Relaxed structures: CaYS2

In CaYS2, every Y atom was replaced by Sc, La or Lu. Each began in the structure of CaYS2, and the atoms and the lattice relaxed within its symmetry.

CaYS2 (R-3m), relaxed in LDA (GPAW):
{"group": "R-3m", "cell": {"a": 3.851, "c": 19.149}, "sites": [["Ca", "3a", 0, 0, 0], ["S", "6c", 0, 0, 0.2486], ["Y", "3b", 0, 0, 0.5]]}

CaYS2 (R-3m), relaxed in OFR2 (VASP):
{"group": "R-3m", "cell": {"a": 3.898, "c": 19.391}, "sites": [["Ca", "3a", 0, 0, 0], ["S", "6c", 0, 0, 0.2486], ["Y", "3b", 0, 0, 0.5]]}

CaYS2 (R-3m), relaxed in rev-vdW-DF2 (CP2K):
{"group": "R-3m", "cell": {"a": 3.918, "c": 19.505}, "sites": [["Ca", "3a", 0, 0, 0], ["S", "6c", 0, 0, 0.2482], ["Y", "3b", 0, 0, 0.5]]}

CaScS2 (R-3m), relaxed in OFR2 (VASP):
{"group": "R-3m", "cell": {"a": 3.776, "c": 18.915}, "sites": [["Ca", "3a", 0, 0, 0], ["S", "6c", 0, 0, 0.2438], ["Sc", "3b", 0, 0, 0.5]]}

CaScS2 (R-3m), relaxed in rev-vdW-DF2 (CP2K):
{"group": "R-3m", "cell": {"a": 3.792, "c": 19.027}, "sites": [["Ca", "3a", 0, 0, 0], ["S", "6c", 0, 0, 0.2431], ["Sc", "3b", 0, 0, 0.5]]}

CaLaS2 (R-3m), relaxed in PBEsol (our DFT code):
{"group": "R-3m", "cell": {"a": 4.025, "c": 19.967}, "sites": [["Ca", "3a", 0, 0, 0], ["La", "3b", 0, 0, 0.5], ["S", "6c", 0, 0, 0.2539]]}

CaLaS2 (R-3m), relaxed in LDA (GPAW):
{"group": "R-3m", "cell": {"a": 3.994, "c": 19.795}, "sites": [["Ca", "3a", 0, 0, 0], ["La", "3b", 0, 0, 0.5], ["S", "6c", 0, 0, 0.2542]]}

CaLaS2 (R-3m), relaxed in OFR2 (VASP):
{"group": "R-3m", "cell": {"a": 4.032, "c": 20.049}, "sites": [["Ca", "3a", 0, 0, 0], ["La", "3b", 0, 0, 0.5], ["S", "6c", 0, 0, 0.254]]}

CaLaS2 (R-3m), relaxed in rev-vdW-DF2 (CP2K):
{"group": "R-3m", "cell": {"a": 4.061, "c": 20.287}, "sites": [["Ca", "3a", 0, 0, 0], ["La", "3b", 0, 0, 0.5], ["S", "6c", 0, 0, 0.2544]]}

CaLuS2 (R-3m), relaxed in PBEsol (our DFT code):
{"group": "R-3m", "cell": {"a": 3.827, "c": 19.09}, "sites": [["Ca", "3a", 0, 0, 0], ["Lu", "3b", 0, 0, 0.5], ["S", "6c", 0, 0, 0.246]]}

CaLuS2 (R-3m), relaxed in LDA (GPAW):
{"group": "R-3m", "cell": {"a": 3.791, "c": 18.909}, "sites": [["Ca", "3a", 0, 0, 0], ["Lu", "3b", 0, 0, 0.5], ["S", "6c", 0, 0, 0.2461]]}

CaLuS2 (R-3m), relaxed in OFR2 (VASP):
{"group": "R-3m", "cell": {"a": 3.839, "c": 19.134}, "sites": [["Ca", "3a", 0, 0, 0], ["Lu", "3b", 0, 0, 0.5], ["S", "6c", 0, 0, 0.246]]}

CaLuS2 (R-3m), relaxed in rev-vdW-DF2 (CP2K):
{"group": "R-3m", "cell": {"a": 3.86, "c": 19.202}, "sites": [["Ca", "3a", 0, 0, 0], ["Lu", "3b", 0, 0, 0.5], ["S", "6c", 0, 0, 0.2455]]}

CaLaS2 (R-3m), held on the lattice of CaYS2, relaxed in r2SCAN (our DFT code):
{"group": "R-3m", "cell": {"a": 3.936, "c": 19.564}, "sites": [["Ca", "3a", 0, 0, 0], ["La", "3b", 0, 0, 0.5], ["S", "6c", 0, 0, 0.2553]]}

CaLaS2 (R-3m), held on the lattice of CaYS2, relaxed in PBEsol (our DFT code):
{"group": "R-3m", "cell": {"a": 3.887, "c": 19.34}, "sites": [["Ca", "3a", 0, 0, 0], ["La", "3b", 0, 0, 0.5], ["S", "6c", 0, 0, 0.2552]]}

CaLaS2 (R-3m), held on the lattice of CaYS2, relaxed in LDA (GPAW):
{"group": "R-3m", "cell": {"a": 3.852, "c": 19.15}, "sites": [["Ca", "3a", 0, 0, 0], ["La", "3b", 0, 0, 0.5], ["S", "6c", 0, 0, 0.2556]]}

CaLaS2 (R-3m), held on the lattice of CaYS2, relaxed in OFR2 (VASP):
{"group": "R-3m", "cell": {"a": 3.898, "c": 19.391}, "sites": [["Ca", "3a", 0, 0, 0], ["La", "3b", 0, 0, 0.5], ["S", "6c", 0, 0, 0.2552]]}

CaLaS2 (R-3m), held on the lattice of CaYS2, relaxed in rev-vdW-DF2 (CP2K):
{"group": "R-3m", "cell": {"a": 3.918, "c": 19.505}, "sites": [["Ca", "3a", 0, 0, 0], ["La", "3b", 0, 0, 0.5], ["S", "6c", 0, 0, 0.2558]]}
